Relaxed structures: TaW4S9Te

One point defect at a time was put into TaW4S9Te: W vacancy (site 1 of 4); W vacancy (site 2 of 4); F interstitial. The perfect cell has 45 atoms. Its lattice was held, and the atoms relaxed.

TaW4S9Te (R3m), relaxed in r2SCAN+rVV10:
{"group": "R3m", "cell": {"a": 3.236, "c": 93.977}, "sites": [["S", "3a", 0, 0, 0.051], ["S", "3a", 0, 0, 0.0847], ["S", "3a", 0, 0, 0.2473], ["S", "3a", 0, 0, 0.4503], ["S", "3a", 0, 0, 0.483], ["S", "3a", 0, 0, 0.6528], ["S", "3a", 0, 0, 0.6856], ["S", "3a", 0, 0, 0.849], ["S", "3a", 0, 0, 0.8817], ["Ta", "3a", 0, 0, 0.4012], ["Te", "3a", 0, 0, 0.284], ["W", "3a", 0, 0, 0.0026], ["W", "3a", 0, 0, 0.1987], ["W", "3a", 0, 0, 0.5966], ["W", "3a", 0, 0, 0.8]]}

TaW4S9Te (R3m), relaxed in rVV10:
{"group": "R3m", "cell": {"a": 3.282, "c": 93.888}, "sites": [["S", "3a", 0, 0, 0.0509], ["S", "3a", 0, 0, 0.085], ["S", "3a", 0, 0, 0.2469], ["S", "3a", 0, 0, 0.4501], ["S", "3a", 0, 0, 0.4833], ["S", "3a", 0, 0, 0.6527], ["S", "3a", 0, 0, 0.6859], ["S", "3a", 0, 0, 0.8487], ["S", "3a", 0, 0, 0.8819], ["Ta", "3a", 0, 0, 0.4013], ["Te", "3a", 0, 0, 0.2843], ["W", "3a", 0, 0, 0.0026], ["W", "3a", 0, 0, 0.1986], ["W", "3a", 0, 0, 0.5965], ["W", "3a", 0, 0, 0.8]]}

A neutral W vacancy (site 1 of 4) in TaW4S9Te (R3m), 45-atom cell, relaxed in r2SCAN+rVV10:
44
Lattice="4.8546 -2.8028 0 4.8546 2.8028 0 -1.6182 0.9343 31.3256" pbc="T T T"
S 1.623 -0.935 1.277
S 4.86 -0.935 1.277
S 3.242 1.868 1.277
Te 3.238 -1.869 4.628
Te 1.62 0.934 4.628
Te 4.856 0.934 4.628
W 1.62 -0.935 6.578
W 4.856 -0.935 6.578
W 3.238 1.868 6.578
S 3.238 -1.869 8.085
S 1.62 0.934 8.085
S 4.856 0.934 8.085
S 3.236 -0.001 11.116
S 6.472 -0.001 11.114
S 4.854 2.802 11.116
W 1.617 0.934 12.653
W 4.854 0.934 12.653
W 8.09 0.933 12.653
S 3.236 -0.001 14.196
S 6.472 -0.001 14.189
S 4.854 2.802 14.196
S 4.923 -0.855 17.301
S 6.511 1.769 17.302
S 3.135 1.885 17.301
W 3.238 -0.001 18.487
W 6.475 -0.001 19.125
S 1.727 -0.92 20.308
S 4.79 -0.852 20.307
S 3.2 1.768 20.307
S 1.622 0.935 23.335
S 4.863 0.935 23.335
S 8.097 0.93 23.335
Ta 1.626 -0.933 24.916
Ta 4.858 -0.935 24.916
Ta 3.244 1.865 24.916
S 3.242 -1.87 26.498
S 1.624 0.934 26.498
S 4.862 0.933 26.498
S 0.005 -0.001 29.521
S 3.242 -0.001 29.521
S 6.478 -0.001 29.521
W 3.242 -1.869 31.063
W 1.623 0.934 31.063
W 4.86 0.934 31.063

A neutral W vacancy (site 1 of 4) in TaW4S9Te (R3m), 45-atom cell, relaxed in rVV10:
44
Lattice="4.923 -2.8423 0 4.923 2.8423 0 -1.641 0.9474 31.2959" pbc="T T T"
S 1.649 -0.948 1.298
S 4.931 -0.948 1.298
S 3.29 1.894 1.298
Te 3.284 -1.895 4.596
Te 1.643 0.948 4.596
Te 4.925 0.948 4.596
W 1.643 -0.947 6.582
W 4.925 -0.947 6.582
W 3.284 1.895 6.582
S 3.284 -1.895 8.108
S 1.643 0.948 8.108
S 4.924 0.948 8.108
S 3.277 -0.001 11.084
S 6.559 -0.001 11.081
S 4.918 2.841 11.083
W 1.635 0.947 12.642
W 4.918 0.947 12.642
W 8.2 0.946 12.642
S 3.277 -0.001 14.204
S 6.559 -0.001 14.198
S 4.918 2.841 14.206
S 4.99 -0.873 17.258
S 6.597 1.796 17.259
S 3.182 1.913 17.259
W 3.282 -0.002 18.451
W 6.564 -0.002 19.116
S 1.742 -0.93 20.303
S 4.857 -0.872 20.303
S 3.247 1.796 20.303
S 3.292 -1.899 23.292
S 1.648 0.947 23.292
S 4.934 0.948 23.292
Ta 1.651 -0.948 24.893
Ta 4.932 -0.948 24.893
Ta 3.292 1.893 24.893
S 3.292 -1.896 26.496
S 1.651 0.946 26.496
S 4.932 0.946 26.496
S 0.008 -0.001 29.47
S 3.29 -0.001 29.47
S 6.572 -0.001 29.47
W 3.29 -1.896 31.033
W 1.649 0.947 31.033
W 4.931 0.947 31.033

A neutral W vacancy (site 2 of 4) in TaW4S9Te (R3m), 45-atom cell, relaxed in r2SCAN+rVV10:
44
Lattice="4.8546 -2.8028 0 4.8546 2.8028 0 -1.6182 0.9343 31.3256" pbc="T T T"
W 4.848 -2.798 0.127
S 1.673 -0.857 1.323
S 4.754 -0.913 1.323
S 3.263 1.783 1.323
Te 1.608 0.939 4.564
Te 4.849 0.94 4.564
Te 8.084 0.936 4.564
W 1.612 -0.93 6.516
W 4.847 -0.929 6.516
W 3.229 1.872 6.516
S 3.229 -1.865 8.022
S 1.61 0.939 8.022
S 4.848 0.939 8.022
S 3.23 0.003 11.076
S 6.467 0.003 11.076
S 4.848 2.805 11.076
W 1.612 0.937 12.615
W 4.848 0.937 12.615
W 8.085 0.937 12.615
S 3.23 0.003 14.156
S 6.467 0.003 14.156
S 4.848 2.805 14.156
S 4.849 -0.933 17.272
S 3.23 1.87 17.272
S 6.467 1.87 17.272
W 3.23 0.002 18.813
W 6.467 0.002 18.813
W 4.849 2.804 18.813
S 4.849 -0.933 20.352
S 3.23 1.87 20.352
S 6.467 1.87 20.352
S 1.613 0.934 23.419
S 4.85 0.935 23.419
S 8.086 0.935 23.417
Ta 4.85 -0.934 25
Ta 3.232 1.869 25
Ta 6.468 1.868 25
S 1.613 0.935 26.584
S 4.85 0.935 26.587
S 8.086 0.935 26.58
S 3.184 -0.096 29.64
S 6.575 0.016 29.64
S -0.071 0.094 29.64
W 1.611 0.939 30.833

A neutral W vacancy (site 2 of 4) in TaW4S9Te (R3m), 45-atom cell, relaxed in rVV10:
44
Lattice="4.923 -2.8423 0 4.923 2.8423 0 -1.641 0.9474 31.2959" pbc="T T T"
W 4.916 -2.836 0.126
S 1.695 -0.873 1.331
S 4.827 -0.923 1.33
S 3.303 1.815 1.33
Te 3.273 -1.889 4.55
Te 1.629 0.957 4.55
Te 4.915 0.958 4.55
W 1.633 -0.939 6.539
W 4.913 -0.938 6.539
W 3.272 1.902 6.539
S 3.273 -1.887 8.064
S 1.631 0.956 8.064
S 4.914 0.956 8.064
S 3.272 0.005 11.057
S 6.554 0.005 11.057
S 4.913 2.847 11.057
W 1.631 0.952 12.617
W 4.913 0.952 12.617
W 8.195 0.952 12.617
S 3.272 0.005 14.178
S 6.554 0.005 14.178
S 4.913 2.847 14.178
S 4.919 -0.95 17.224
S 3.278 1.893 17.224
S 6.56 1.893 17.224
W 3.278 -0.002 18.785
W 6.56 -0.002 18.785
W 4.919 2.84 18.785
S 4.919 -0.95 20.345
S 3.278 1.893 20.345
S 6.56 1.893 20.345
S 1.64 0.944 23.359
S 4.921 0.944 23.36
S 8.203 0.944 23.358
Ta 4.921 -0.95 24.961
Ta 3.281 1.892 24.961
Ta 6.562 1.891 24.961
S 1.64 0.944 26.564
S 4.921 0.944 26.569
S 8.203 0.944 26.561
S 3.234 -0.093 29.579
S 6.663 0.019 29.578
S -0.071 0.09 29.579
W 1.634 0.953 30.78

A neutral F interstitial in TaW4S9Te (R3m), 45-atom cell, relaxed in r2SCAN+rVV10 (doubtful: the cells may differ in a second way, such as a distortion that only some of them made, so their differences needn't come from the stated change):
46
Lattice="4.8546 -2.8028 0 4.8546 2.8028 0 -1.6182 0.9343 31.3256" pbc="T T T"
S 5.8 1.485 0.751
S 4.182 -1.317 0.866
S 2.563 1.485 0.866
Te 5.806 1.482 3.188
Te 4.19 -1.322 5.05
Te 2.572 1.481 5.05
F 5.809 1.48 5.821
W 2.595 -0.375 7.053
W 5.808 -0.415 7.053
W 4.167 2.428 7.053
S 5.808 1.48 8.538
S 4.19 -1.322 8.557
S 2.572 1.48 8.557
S 0.953 0.546 11.381
S 4.19 0.546 11.381
S 7.426 0.546 11.381
W 4.19 -1.322 12.915
W 2.572 1.481 12.915
W 5.808 1.481 12.914
S 0.953 0.546 14.45
S 4.19 0.546 14.45
S 7.426 0.546 14.45
S 4.187 -1.321 17.29
S 2.569 1.482 17.29
S 5.805 1.482 17.29
W 2.569 -0.386 18.822
W 5.805 -0.386 18.822
W 4.187 2.417 18.822
S 4.187 -1.32 20.355
S 2.568 1.482 20.355
S 5.805 1.482 20.355
S 0.944 0.549 23.166
S 7.421 0.549 23.166
S 4.183 0.553 23.166
Ta 4.183 -1.314 24.739
Ta 2.561 1.482 24.739
Ta 5.805 1.482 24.739
S 0.944 0.549 26.316
S 7.422 0.549 26.316
S 4.183 0.554 26.316
S 2.563 -0.383 29.072
S 5.8 -0.383 29.072
S 4.181 2.42 29.118
W 4.182 0.503 30.626
W 0.987 0.575 30.626
W 7.376 0.575 30.627

A neutral F interstitial in TaW4S9Te (R3m), 45-atom cell, relaxed in rVV10 (doubtful: the cells may differ in a second way, such as a distortion that only some of them made, so their differences needn't come from the stated change):
46
Lattice="4.923 -2.8423 0 4.923 2.8423 0 -1.641 0.9474 31.2959" pbc="T T T"
S 5.879 1.508 0.746
S 4.237 -1.334 0.879
S 2.596 1.508 0.879
Te 5.889 1.502 3.225
Te 4.251 -1.342 5.032
Te 2.61 1.5 5.032
F 5.894 1.499 5.815
W 2.645 -0.374 7.075
W 5.892 -0.435 7.075
W 4.216 2.468 7.075
S 4.251 -1.342 8.602
S 2.61 1.5 8.602
S 5.892 1.5 8.564
S 0.968 0.553 11.36
S 4.25 0.554 11.36
S 7.532 0.554 11.36
W 4.25 -1.341 12.912
W 2.609 1.501 12.912
W 5.891 1.501 12.912
S 0.968 0.553 14.466
S 4.25 0.553 14.466
S 7.532 0.553 14.466
S 4.246 -1.339 17.247
S 2.605 1.503 17.247
S 5.887 1.503 17.247
W 2.605 -0.392 18.797
W 5.887 -0.392 18.797
W 4.246 2.45 18.797
S 4.246 -1.339 20.349
S 2.605 1.503 20.349
S 5.887 1.503 20.349
S 0.958 0.558 23.108
S 4.241 0.559 23.108
S 7.523 0.559 23.108
Ta 4.24 -1.335 24.699
Ta 2.598 1.506 24.699
Ta 5.883 1.506 24.699
S 0.957 0.558 26.294
S 4.24 0.56 26.294
S 7.524 0.558 26.294
S 2.596 -0.387 29.01
S 5.879 -0.387 29.01
S 4.237 2.455 29.06
W 4.237 0.506 30.585
W 1.003 0.588 30.585
W 7.472 0.588 30.585
